Relaxed structures from a DFT study of Cd on Mg's site in MgO (Fm-3m); neutral

They can include metastable forms, forms that only their symmetry keeps from distorting, and reference structures, such as a clean host or a free molecule. Many lattices were held, and may come from another functional.

A supercell with the defect (1 Cd, 31 Mg and 32 O atoms), relaxed in r2SCAN:
64
Lattice="0 8.3859 0 -8.3859 0 0 0 0 8.3859" pbc="T T T"
O -6.169 0 0
Mg -4.192 -0.001 0
O -2.216 0 0
Cd 0.001 -0.001 0
Mg -6.269 2.116 0
O -4.192 2.113 0
Mg -2.116 2.116 0
O 0.001 2.216 0
O -6.272 4.192 0
Mg -4.192 4.192 0
O -2.113 4.192 0
Mg 0.001 4.192 0
O 0.001 6.169 0
Mg -6.269 6.269 0
O -4.192 6.272 0
Mg -2.116 6.269 0
Mg -6.269 0 2.117
O -4.192 0 2.113
Mg -2.116 0 2.117
O -6.292 2.093 2.093
Mg -4.192 2.097 2.098
O -2.093 2.093 2.093
Mg 0 2.116 2.117
Mg -6.288 4.193 2.098
O -4.192 4.192 2.101
Mg -2.097 4.192 2.098
O 0 4.192 2.113
O -6.292 6.292 2.093
Mg -4.192 6.288 2.098
O -2.093 6.292 2.093
Mg 0 6.269 2.117
O 0 -0.001 2.217
O -6.272 0 4.193
Mg -4.192 -0.001 4.193
O -2.113 -0.001 4.193
Mg 0.001 -0.001 4.193
Mg -6.288 2.097 4.193
O -4.192 2.1 4.193
Mg -2.097 2.097 4.193
O 0.001 2.113 4.193
O -6.284 4.192 4.193
Mg -4.192 4.192 4.193
O -2.101 4.192 4.193
Mg 0 4.192 4.193
Mg -6.288 6.288 4.193
O -4.192 6.284 4.193
Mg -2.097 6.288 4.193
O 0 6.272 4.193
O 0 -0.001 6.169
Mg -6.269 -0.001 6.269
O -4.192 -0.001 6.273
Mg -2.116 -0.001 6.269
O -6.292 2.093 6.293
Mg -4.192 2.097 6.288
O -2.093 2.093 6.292
Mg 0 2.116 6.269
Mg -6.288 4.192 6.288
O -4.192 4.192 6.285
Mg -2.097 4.192 6.288
O 0 4.192 6.273
O -6.292 6.292 6.292
Mg -4.192 6.288 6.288
O -2.093 6.292 6.292
Mg 0 6.269 6.269

A supercell with the defect (1 Cd, 107 Mg and 108 O atoms), relaxed in r2SCAN:
216
Lattice="0 12.5789 0 -12.5789 0 0 0 0 12.5789" pbc="T T T"
O -10.351 0 0
Mg -8.348 0 0
O -6.289 0 0
Mg -4.23 0 0
O -2.227 0 0
Cd 0 0 0
Mg -10.461 2.118 0
O -8.371 2.109 0
Mg -6.289 2.107 0
O -4.207 2.109 0
Mg -2.118 2.118 0
O 0 2.227 0
O -10.469 4.207 0
Mg -8.379 4.2 0
O -6.289 4.199 0
Mg -4.199 4.199 0
O -2.109 4.207 0
Mg 0 4.23 0
Mg -10.471 6.289 0
O -8.379 6.289 0
Mg -6.289 6.289 0
O -4.199 6.289 0
Mg -2.107 6.289 0
O 0 6.289 0
Mg 0 8.348 0
O -10.47 8.371 0
Mg -8.379 8.379 0
O -6.289 8.379 0
Mg -4.199 8.379 0
O -2.109 8.371 0
O 0 10.351 0
Mg -10.461 10.461 0
O -8.371 10.47 0
Mg -6.289 10.471 0
O -4.207 10.47 0
Mg -2.118 10.461 0
Mg -10.461 0 2.118
O -8.371 0 2.109
Mg -6.289 0 2.107
O -4.207 0 2.109
Mg -2.118 0 2.118
O -10.484 2.095 2.095
Mg -8.38 2.099 2.099
O -6.289 2.099 2.099
Mg -4.198 2.098 2.099
O -2.095 2.095 2.095
Mg 0 2.118 2.118
Mg -10.48 4.199 2.099
O -8.384 4.194 2.099
Mg -6.289 4.195 2.099
O -4.194 4.194 2.099
Mg -2.098 4.199 2.099
O 0 4.207 2.109
O -10.479 6.289 2.099
Mg -8.383 6.289 2.099
O -6.289 6.289 2.099
Mg -4.195 6.289 2.099
O -2.099 6.289 2.099
Mg 0 6.289 2.107
Mg -10.48 8.38 2.098
O -8.384 8.385 2.099
Mg -6.289 8.384 2.099
O -4.194 8.385 2.099
Mg -2.098 8.38 2.098
O 0 8.371 2.109
O -10.484 10.484 2.095
Mg -8.38 10.48 2.098
O -6.289 10.48 2.099
Mg -4.198 10.48 2.098
O -2.095 10.484 2.095
Mg 0 10.461 2.118
O 0 0 2.227
O -10.47 0 4.207
Mg -8.379 0 4.2
O -6.289 0 4.199
Mg -4.2 0 4.2
O -2.109 0 4.207
Mg 0 0 4.23
Mg -10.48 2.099 4.199
O -8.384 2.099 4.194
Mg -6.289 2.099 4.195
O -4.194 2.099 4.194
Mg -2.098 2.099 4.199
O 0 2.109 4.207
O -10.48 4.194 4.194
Mg -8.384 4.194 4.194
O -6.289 4.194 4.194
Mg -4.194 4.194 4.194
O -2.099 4.194 4.194
Mg 0 4.2 4.2
Mg -10.48 6.289 4.195
O -8.384 6.289 4.194
Mg -6.289 6.289 4.194
O -4.194 6.289 4.194
Mg -2.099 6.289 4.195
O 0 6.289 4.199
O -10.48 8.385 4.194
Mg -8.385 8.385 4.194
O -6.289 8.384 4.194
Mg -4.194 8.385 4.194
O -2.099 8.384 4.194
Mg 0 8.379 4.2
Mg -10.48 10.48 4.198
O -8.385 10.48 4.194
Mg -6.289 10.48 4.195
O -4.194 10.48 4.194
Mg -2.099 10.48 4.199
O 0 10.47 4.207
Mg -10.471 0 6.289
O -8.379 0 6.289
Mg -6.289 0 6.289
O -4.199 0 6.289
Mg -2.107 0 6.289
O 0 0 6.289
O -10.479 2.099 6.29
Mg -8.383 2.099 6.29
O -6.289 2.099 6.29
Mg -4.195 2.099 6.29
O -2.099 2.099 6.29
Mg 0 2.107 6.29
Mg -10.48 4.195 6.29
O -8.384 4.194 6.29
Mg -6.289 4.194 6.29
O -4.194 4.194 6.29
Mg -2.099 4.195 6.29
O 0 4.199 6.29
O -10.48 6.289 6.289
Mg -8.384 6.289 6.289
O -6.289 6.289 6.289
Mg -4.194 6.289 6.289
O -2.099 6.289 6.289
Mg 0 6.289 6.289
Mg -10.48 8.384 6.289
O -8.384 8.384 6.289
Mg -6.289 8.384 6.289
O -4.194 8.384 6.289
Mg -2.099 8.383 6.289
O 0 8.379 6.289
O -10.48 10.48 6.289
Mg -8.384 10.48 6.289
O -6.289 10.48 6.289
Mg -4.195 10.48 6.289
O -2.099 10.479 6.289
Mg 0 10.471 6.289
Mg 0 0 8.349
O -10.47 0 8.372
Mg -8.379 0 8.379
O -6.289 0 8.38
Mg -4.2 0 8.379
O -2.109 0 8.372
Mg -10.48 2.098 8.38
O -8.384 2.099 8.385
Mg -6.289 2.099 8.384
O -4.194 2.099 8.385
Mg -2.098 2.098 8.38
O 0 2.109 8.372
O -10.48 4.194 8.385
Mg -8.384 4.194 8.385
O -6.289 4.194 8.385
Mg -4.194 4.194 8.385
O -2.099 4.194 8.385
Mg 0 4.199 8.379
Mg -10.48 6.289 8.384
O -8.384 6.289 8.385
Mg -6.289 6.289 8.384
O -4.194 6.289 8.385
Mg -2.099 6.289 8.384
O 0 6.289 8.38
O -10.48 8.384 8.385
Mg -8.385 8.385 8.385
O -6.289 8.384 8.384
Mg -4.194 8.384 8.385
O -2.099 8.384 8.384
Mg 0 8.379 8.379
Mg -10.48 10.48 8.38
O -8.385 10.48 8.385
Mg -6.289 10.479 8.384
O -4.194 10.479 8.384
Mg -2.098 10.48 8.38
O 0 10.469 8.371
O 0 0 10.352
Mg -10.461 0 10.461
O -8.371 0 10.47
Mg -6.289 0 10.471
O -4.207 0 10.47
Mg -2.118 0 10.461
O -10.484 2.095 10.484
Mg -8.38 2.098 10.48
O -6.289 2.099 10.48
Mg -4.198 2.098 10.48
O -2.095 2.095 10.484
Mg 0 2.118 10.461
Mg -10.48 4.198 10.48
O -8.384 4.194 10.48
Mg -6.289 4.195 10.48
O -4.194 4.194 10.48
Mg -2.098 4.198 10.48
O 0 4.207 10.47
O -10.48 6.289 10.48
Mg -8.383 6.289 10.48
O -6.289 6.289 10.48
Mg -4.195 6.289 10.48
O -2.099 6.289 10.48
Mg 0 6.289 10.471
Mg -10.48 8.38 10.48
O -8.385 8.384 10.48
Mg -6.289 8.383 10.48
O -4.194 8.384 10.48
Mg -2.098 8.38 10.48
O 0 8.371 10.47
O -10.484 10.484 10.484
Mg -8.38 10.48 10.48
O -6.289 10.479 10.48
Mg -4.198 10.48 10.48
O -2.095 10.484 10.484
Mg 0 10.461 10.461

A supercell with the defect (1 Cd, 31 Mg and 32 O atoms), relaxed in HSE06 with r2SCAN's correction to the forces for the k-mesh:
64
Lattice="0 8.3936 0 -8.3936 0 0 0 0 8.3936" pbc="T T T"
O -6.178 -0.001 0
Mg -4.196 -0.001 0
O -2.215 -0.001 0
Cd 0.001 0 0
Mg -6.274 2.118 0
O -4.196 2.114 0
Mg -2.118 2.118 0
O 0.001 2.215 0
O -6.278 4.196 0
Mg -4.196 4.196 0
O -2.114 4.196 0
Mg 0.001 4.196 0
O 0.001 6.178 0
Mg -6.274 6.274 0
O -4.196 6.278 0
Mg -2.118 6.274 0
Mg -6.274 -0.001 2.119
O -4.196 -0.001 2.115
Mg -2.118 -0.001 2.119
O -6.298 2.095 2.095
Mg -4.196 2.099 2.1
O -2.095 2.095 2.095
Mg 0.001 2.118 2.119
Mg -6.293 4.196 2.1
O -4.196 4.196 2.103
Mg -2.099 4.196 2.1
O 0.001 4.196 2.115
O -6.298 6.298 2.095
Mg -4.196 6.293 2.1
O -2.095 6.298 2.095
Mg 0.001 6.274 2.119
O 0.001 -0.001 2.216
O -6.278 -0.001 4.197
Mg -4.196 -0.001 4.197
O -2.114 0 4.197
Mg 0.001 -0.001 4.197
Mg -6.293 2.099 4.197
O -4.196 2.102 4.197
Mg -2.099 2.099 4.197
O 0.001 2.114 4.197
O -6.29 4.196 4.197
Mg -4.196 4.196 4.197
O -2.102 4.196 4.197
Mg 0 4.196 4.197
Mg -6.293 6.293 4.197
O -4.196 6.29 4.197
Mg -2.099 6.293 4.197
O 0.001 6.278 4.197
O 0.001 -0.001 6.178
Mg -6.274 -0.001 6.275
O -4.196 -0.001 6.279
Mg -2.118 -0.001 6.275
O -6.298 2.095 6.298
Mg -4.196 2.099 6.294
O -2.095 2.095 6.298
Mg 0.001 2.118 6.275
Mg -6.293 4.196 6.294
O -4.196 4.196 6.291
Mg -2.099 4.196 6.294
O 0.001 4.196 6.279
O -6.298 6.298 6.298
Mg -4.196 6.293 6.294
O -2.095 6.298 6.298
Mg 0.001 6.274 6.275

A supercell with the defect (1 Cd, 31 Mg and 32 O atoms), relaxed in PBEsol with r2SCAN's correction to the forces for the k-mesh:
64
Lattice="0 8.4158 0 -8.4158 0 0 0 0 8.4158" pbc="T T T"
O -6.194 0 0
Mg -4.208 -0.001 0
O -2.221 -0.001 0
Cd 0.001 0 0
Mg -6.293 2.122 0
O -4.207 2.119 0
Mg -2.122 2.122 0
O -8.415 2.221 0
O -6.296 4.207 0
Mg -4.207 4.207 0
O -2.119 4.207 0
Mg 0 4.207 0
O 0 6.194 0
Mg -6.293 6.293 0
O -4.207 6.296 0
Mg -2.122 6.293 0
Mg -6.293 -0.001 2.122
O -4.207 -0.001 2.119
Mg -2.122 -0.001 2.122
O -6.315 2.1 2.101
Mg -4.207 2.104 2.105
O -2.1 2.1 2.101
Mg 0.001 2.122 2.122
Mg -6.31 4.207 2.105
O -4.207 4.207 2.108
Mg -2.104 4.207 2.105
O 0.001 4.207 2.119
O -6.314 6.315 2.101
Mg -4.207 6.31 2.105
O -2.1 6.314 2.101
Mg 0 6.293 2.122
O 0 -0.001 2.221
O -6.296 -0.001 4.208
Mg -4.207 -0.001 4.208
O -2.119 -0.001 4.208
Mg 0 -0.001 4.208
Mg -6.31 2.104 4.208
O -4.207 2.108 4.208
Mg -2.104 2.104 4.208
O 0.001 2.119 4.208
O -6.307 4.207 4.208
Mg -4.207 4.207 4.208
O -2.108 4.207 4.208
Mg 0 4.207 4.208
Mg -6.31 6.31 4.208
O -4.207 6.307 4.208
Mg -2.104 6.31 4.208
O 0.001 6.296 4.208
O -8.415 0 6.194
Mg -6.293 0 6.293
O -4.207 -0.001 6.297
Mg -2.122 -0.001 6.294
O -6.314 2.1 6.315
Mg -4.207 2.104 6.311
O -2.1 2.1 6.315
Mg 0.001 2.122 6.294
Mg -6.31 4.207 6.311
O -4.207 4.207 6.308
Mg -2.104 4.207 6.311
O 0.001 4.207 6.297
O -6.315 6.315 6.315
Mg -4.207 6.31 6.311
O -2.1 6.315 6.315
Mg 0.001 6.293 6.294
